Relaxed structures: B7P2As3Sb2

In B7P2As3Sb2, every As atom was replaced by N or Bi. Each began in the structure of B7P2As3Sb2, and the atoms and the lattice relaxed within its symmetry.

B7P2As3Sb2 (R3m), relaxed in GAM (VASP):
{"group": "R3m", "cell": {"a": 3.425, "c": 58.883}, "sites": [["As", "3a", 0, 0, 0.2886], ["As", "3a", 0, 0, 0.4263], ["As", "3a", 0, 0, 0.7127], ["B", "3a", 0, 0, 0.0343], ["B", "3a", 0, 0, 0.1809], ["B", "3a", 0, 0, 0.3241], ["B", "3a", 0, 0, 0.461], ["B", "3a", 0, 0, 0.6104], ["B", "3a", 0, 0, 0.7479], ["B", "3a", 0, 0, 0.8906], ["P", "3a", 0, 0, 0.0011], ["P", "3a", 0, 0, 0.8579], ["Sb", "3a", 0, 0, 0.1422], ["Sb", "3a", 0, 0, 0.5719]]}

B7P2As3Sb2 (R3m), relaxed in PBEsol0 (our DFT code):
{"group": "R3m", "cell": {"a": 3.402, "c": 58.487}, "sites": [["As", "3a", 0, 0, 0.2872], ["As", "3a", 0, 0, 0.5739], ["As", "3a", 0, 0, 0.7113], ["B", "3a", 0, 0, 0.1094], ["B", "3a", 0, 0, 0.2521], ["B", "3a", 0, 0, 0.3894], ["B", "3a", 0, 0, 0.5392], ["B", "3a", 0, 0, 0.6759], ["B", "3a", 0, 0, 0.8192], ["B", "3a", 0, 0, 0.9656], ["P", "3a", 0, 0, 0.1422], ["P", "3a", 0, 0, 0.9989], ["Sb", "3a", 0, 0, 0.4279], ["Sb", "3a", 0, 0, 0.8579]]}

B7P2N3Sb2 (R3m), unstable to distortion according to a learned potential, relaxed in PBEsol (our DFT code):
{"group": "R3m", "cell": {"a": 3.068, "c": 54.843}, "sites": [["B", "3a", 0, 0, 0.04], ["B", "3a", 0, 0, 0.1772], ["B", "3a", 0, 0, 0.3248], ["B", "3a", 0, 0, 0.4468], ["B", "3a", 0, 0, 0.6209], ["B", "3a", 0, 0, 0.7432], ["B", "3a", 0, 0, 0.8905], ["N", "3a", 0, 0, 0.296], ["N", "3a", 0, 0, 0.4193], ["N", "3a", 0, 0, 0.7158], ["P", "3a", 0, 0, 0.0047], ["P", "3a", 0, 0, 0.8561], ["Sb", "3a", 0, 0, 0.1358], ["Sb", "3a", 0, 0, 0.5789]]}

B7P2N3Sb2 (R3m), unstable to distortion according to a learned potential, relaxed in GAM (VASP):
{"group": "R3m", "cell": {"a": 3.138, "c": 54.012}, "sites": [["B", "3a", 0, 0, 0.1088], ["B", "3a", 0, 0, 0.2561], ["B", "3a", 0, 0, 0.3809], ["B", "3a", 0, 0, 0.551], ["B", "3a", 0, 0, 0.6756], ["B", "3a", 0, 0, 0.8223], ["B", "3a", 0, 0, 0.9602], ["N", "3a", 0, 0, 0.284], ["N", "3a", 0, 0, 0.5793], ["N", "3a", 0, 0, 0.7051], ["P", "3a", 0, 0, 0.1436], ["P", "3a", 0, 0, 0.9961], ["Sb", "3a", 0, 0, 0.423], ["Sb", "3a", 0, 0, 0.864]]}

B7P2N3Sb2 (R3m), unstable to distortion according to a learned potential, relaxed in HSE06 (our DFT code):
{"group": "R3m", "cell": {"a": 3.12, "c": 53.754}, "sites": [["B", "3a", 0, 0, 0.1085], ["B", "3a", 0, 0, 0.2562], ["B", "3a", 0, 0, 0.3804], ["B", "3a", 0, 0, 0.5515], ["B", "3a", 0, 0, 0.6756], ["B", "3a", 0, 0, 0.8225], ["B", "3a", 0, 0, 0.9599], ["N", "3a", 0, 0, 0.284], ["N", "3a", 0, 0, 0.5798], ["N", "3a", 0, 0, 0.7049], ["P", "3a", 0, 0, 0.1437], ["P", "3a", 0, 0, 0.9959], ["Sb", "3a", 0, 0, 0.4226], ["Sb", "3a", 0, 0, 0.8644]]}

B7P2Bi3Sb2 (R3m), relaxed in PBEsol (our DFT code):
{"group": "R3m", "cell": {"a": 3.629, "c": 62.442}, "sites": [["B", "3a", 0, 0, 0.1101], ["B", "3a", 0, 0, 0.2511], ["B", "3a", 0, 0, 0.395], ["B", "3a", 0, 0, 0.5325], ["B", "3a", 0, 0, 0.6761], ["B", "3a", 0, 0, 0.8172], ["B", "3a", 0, 0, 0.9694], ["Bi", "3a", 0, 0, 0.2884], ["Bi", "3a", 0, 0, 0.5704], ["Bi", "3a", 0, 0, 0.7142], ["P", "3a", 0, 0, 0.0002], ["P", "3a", 0, 0, 0.1411], ["Sb", "3a", 0, 0, 0.4307], ["Sb", "3a", 0, 0, 0.8537]]}

B7P2Bi3Sb2 (R3m), relaxed in GAM (VASP):
{"group": "R3m", "cell": {"a": 3.652, "c": 62.886}, "sites": [["B", "3a", 0, 0, 0.0305], ["B", "3a", 0, 0, 0.1829], ["B", "3a", 0, 0, 0.3239], ["B", "3a", 0, 0, 0.4678], ["B", "3a", 0, 0, 0.6047], ["B", "3a", 0, 0, 0.749], ["B", "3a", 0, 0, 0.89], ["Bi", "3a", 0, 0, 0.2855], ["Bi", "3a", 0, 0, 0.4297], ["Bi", "3a", 0, 0, 0.7115], ["P", "3a", 0, 0, 0.8591], ["P", "3a", 0, 0, 0.9999], ["Sb", "3a", 0, 0, 0.1465], ["Sb", "3a", 0, 0, 0.5691]]}

B7P2Bi3Sb2 (R3m), relaxed in PBEsol0 (our DFT code):
{"group": "R3m", "cell": {"a": 3.608, "c": 62.038}, "sites": [["B", "3a", 0, 0, 0.0308], ["B", "3a", 0, 0, 0.1827], ["B", "3a", 0, 0, 0.3239], ["B", "3a", 0, 0, 0.4672], ["B", "3a", 0, 0, 0.6052], ["B", "3a", 0, 0, 0.7489], ["B", "3a", 0, 0, 0.89], ["Bi", "3a", 0, 0, 0.2859], ["Bi", "3a", 0, 0, 0.4295], ["Bi", "3a", 0, 0, 0.7116], ["P", "3a", 0, 0, 0.8589], ["P", "3a", 0, 0, 0.9999], ["Sb", "3a", 0, 0, 0.1461], ["Sb", "3a", 0, 0, 0.5694]]}

B7P2Bi3Sb2 (R3m), relaxed in HSE06 (our DFT code):
{"group": "R3m", "cell": {"a": 3.633, "c": 62.416}, "sites": [["B", "3a", 0, 0, 0.11], ["B", "3a", 0, 0, 0.2511], ["B", "3a", 0, 0, 0.3949], ["B", "3a", 0, 0, 0.5327], ["B", "3a", 0, 0, 0.6761], ["B", "3a", 0, 0, 0.8173], ["B", "3a", 0, 0, 0.9692], ["Bi", "3a", 0, 0, 0.2884], ["Bi", "3a", 0, 0, 0.5705], ["Bi", "3a", 0, 0, 0.7142], ["P", "3a", 0, 0, 0], ["P", "3a", 0, 0, 0.1411], ["Sb", "3a", 0, 0, 0.4307], ["Sb", "3a", 0, 0, 0.8538]]}
